Relaxed structures: CaSeO4

Films of CaSeO4 with (001) faces were cut to different thicknesses. Each has the bulk's composition, and bare surfaces. Indices refer to the conventional cell of the ordered crystal (I41/a). The in-plane lattice was held at the bulk's, and all atoms relaxed.

The (001) surface of CaSeO4 (I41/a), 5.8 Å film, relaxed in PBEsol (GPAW):
12
Lattice="5.0514 0 0 0 5.0514 0 0 0 17.6923" pbc="T T F"
O 0.788 1.158 6.464
O 4.264 3.893 6.464
Se 0 0 7.34
Ca 2.526 2.526 7.518
O 3.85 0.756 8.254
O 1.202 4.296 8.254
O 1.202 1.77 9.439
O 3.85 3.281 9.439
Ca 2.526 0 10.175
Se 0 2.526 10.352
O 4.264 1.368 11.228
O 0.788 3.684 11.228

The (001) surface of CaSeO4 (I41/a), 8.7 Å film, relaxed in PBEsol (GPAW):
18
Lattice="5.0514 0 0 0 5.0514 0 0 0 20.5896" pbc="T T F"
O 0.785 1.158 6.458
O 4.266 3.894 6.458
Se 0 0 7.34
Ca 2.526 2.526 7.491
O 3.855 0.748 8.263
O 1.196 4.304 8.263
O 1.228 1.822 9.415
O 3.823 3.229 9.415
Ca 2.526 0 10.295
Se 0 2.526 10.295
O 4.348 1.298 11.175
O 0.703 3.754 11.175
O 1.778 1.329 12.327
O 3.273 3.722 12.327
Ca 0 0 13.099
Se 2.526 2.526 13.249
O 3.683 1.74 14.132
O 1.368 3.311 14.132

The (001) surface of CaSeO4 (I41/a), 11.6 Å film, relaxed in PBEsol (GPAW):
24
Lattice="5.0514 0 0 0 5.0514 0 0 0 23.4867" pbc="T T F"
O 0.785 1.158 6.454
O 4.267 3.894 6.454
Se 0 0 7.336
Ca 2.526 2.526 7.487
O 3.855 0.747 8.26
O 1.196 4.305 8.26
O 1.23 1.827 9.41
O 3.821 3.224 9.41
Ca 2.526 0 10.279
Se 0 2.526 10.295
O 4.362 1.301 11.187
O 0.689 3.751 11.187
O 1.837 1.301 12.3
O 3.215 3.751 12.3
Ca 0 0 13.208
Se 2.526 2.526 13.192
O 3.756 1.827 14.076
O 1.296 3.224 14.076
O 1.329 0.747 15.227
O 3.722 4.305 15.227
Ca 0 2.526 15.999
Se 2.526 0 16.15
O 3.311 1.158 17.033
O 1.741 3.894 17.033
